Relaxed structures: In2S3

Sheets with different numbers of (0001) layers were taken from layered In2S3, stacked as in the bulk. Each sheet stands free in vacuum, and its atoms and in-plane lattice relaxed.

A sheet of In2S3 (P-3m1), 1 layer, unstable to distortion according to a learned potential, relaxed in PBE+D3(BJ) (Quantum ESPRESSO):
5
Lattice="3.8008 0 0 -1.9004 3.2916 0 0 0 19.0206" pbc="T T F"
S 0 2.194 6.487
In 1.9 1.097 7.73
S 0 0 9.51
In 0 2.194 11.291
S 1.9 1.097 12.534

A sheet of In2S3 (P-3m1), 2 layers, relaxed in PBE+D3(BJ) (Quantum ESPRESSO):
10
Lattice="3.8021 0 0 -1.901 3.2927 0 0 0 27.9754" pbc="T T F"
S 0 2.195 6.487
In 1.901 1.098 7.729
S 0 0 9.509
In 0 2.195 11.288
S 1.901 1.098 12.521
S 0 2.195 15.455
In 1.901 1.098 16.688
S 0 0 18.466
In 0 2.195 20.246
S 1.901 1.098 21.488

A sheet of In2S3 (P-3m1), 3 layers, relaxed in PBE+D3(BJ) (Quantum ESPRESSO):
15
Lattice="3.8035 0 0 -1.9017 3.2939 0 0 0 36.9301" pbc="T T F"
S 0 2.196 6.496
In 1.902 1.098 7.737
S 0 0 9.517
In 0 2.196 11.295
S 1.902 1.098 12.527
S 0 2.196 15.456
In 1.902 1.098 16.688
S 0 0 18.465
In 0 2.196 20.242
S 1.902 1.098 21.474
S 0 2.196 24.403
In 1.902 1.098 25.636
S 0 0 27.414
In 0 2.196 29.193
S 1.902 1.098 30.434
